Trigonal Sc2ZnSnO6 from first principles

The starting structure is that of BiFeO3 (R3c), with Fe replaced by Sc and Bi replaced by equal parts of Zn and Sn in one ordered arrangement.

The geometry is from PBEsol (VASP, 520 eV cutoff) under symmetry constraints. Values from the machine-learned potential SevenNet-0 follow a separate relaxation.

Computing times, on virtual CPUs of a shared server
Method | k-points | One run
PBEsol (VASP) | 6×6×6 | 2.8 min on 1 CPU
r2SCAN (VASP) | 6×6×6 | 11 min on 2 CPUs
HSE03 (VASP) | 3×3×3 | 3.7 min on 6 CPUs
SevenNet-0 | n/a | under 1 s on 1 CPU
One run is the wall time to compute the 10-atom cell from scratch, at fixed geometry with those k-points, plus any analysis of its bands, orbitals and charges, which differs between methods.

data_Sc2ZnSnO6
_symmetry_space_group_name_H-M 'R3'
_symmetry_Int_Tables_number 146
_cell_length_a 5.305
_cell_length_b 5.305
_cell_length_c 14.246
_cell_angle_alpha 90
_cell_angle_beta 90
_cell_angle_gamma 120
loop_
_atom_site_label
_atom_site_fract_x
_atom_site_fract_y
_atom_site_fract_z
O1 0.3683 0.3299 0.218
O2 0.0302 0.3595 0.0493
Sc1 0 0 0.7779
Sc2 0 0 0.2803
Zn1 0 0 0.4989
Sn1 0 0 0.9869

Sc has 6 O at 2.06 to 2.19 Å; Zn has 6 O at 2.03 to 2.32 Å; Sn has 6 O at 2.04 to 2.14 Å.

At 0 K, PBEsol finds no imaginary vibration at the zone centre.

Method | Formation energy (eV/atom) | Bulk modulus (GPa) | Shear modulus (GPa)
PBEsol | −2.603 | 169 | 64
SevenNet-0 | −2.540 | 155 | 55